Relaxed structures: CaZnO2

Biaxial strain was applied to CaZnO2 in the (11-20) plane. Positive strain is tensile. Indices refer to the conventional cell of the ordered crystal (P3m1). The atoms and the rest of the lattice relaxed, so that the only stress is the imposed one.

CaZnO2 (P3m1), -1.5% biaxial strain in the (11-20) plane, relaxed in LDA (VASP):
{"group": "Cm", "cell": {"a": 5.905, "b": 3.531, "c": 5.295, "beta": 90.0}, "sites": [["Ca", "2a", 0.0021, 0, 0.4891], ["O", "2a", 0.0027, 0, 0.9133], ["O", "2a", 0.1625, 0.5, 0.3596], ["Zn", "2a", 0.1661, 0.5, 0.9986]]}

CaZnO2 (P3m1), -3% biaxial strain in the (11-20) plane, relaxed in LDA (VASP):
{"group": "Cm", "cell": {"a": 5.816, "b": 3.609, "c": 5.214, "beta": 90.0}, "sites": [["Ca", "2a", 0.0047, 0, 0.4857], ["O", "2a", 0.0058, 0, 0.916], ["O", "2a", 0.1577, 0.5, 0.3625], ["Zn", "2a", 0.1651, 0.5, 0.9964]]}

CaZnO2 (P3m1), -4.5% biaxial strain in the (11-20) plane, relaxed in LDA (VASP):
{"group": "Cm", "cell": {"a": 5.726, "b": 3.695, "c": 5.133, "beta": 90.0}, "sites": [["Ca", "2a", 0.0078, 0, 0.4814], ["O", "2a", 0.0092, 0, 0.9189], ["O", "2a", 0.1523, 0.5, 0.3661], ["Zn", "2a", 0.1641, 0.5, 0.9942]]}

CaZnO2 (P3m1), -4.5% biaxial strain in the (11-20) plane, other dimensions held, relaxed in LDA (VASP):
{"group": "Cm", "cell": {"a": 5.726, "b": 3.461, "c": 5.133, "beta": 90.0}, "sites": [["Ca", "2a", 0.0026, 0, 0.491], ["O", "2a", 0.0053, 0, 0.9172], ["O", "2a", 0.1605, 0.5, 0.3597], ["Zn", "2a", 0.165, 0.5, 0.9927]]}
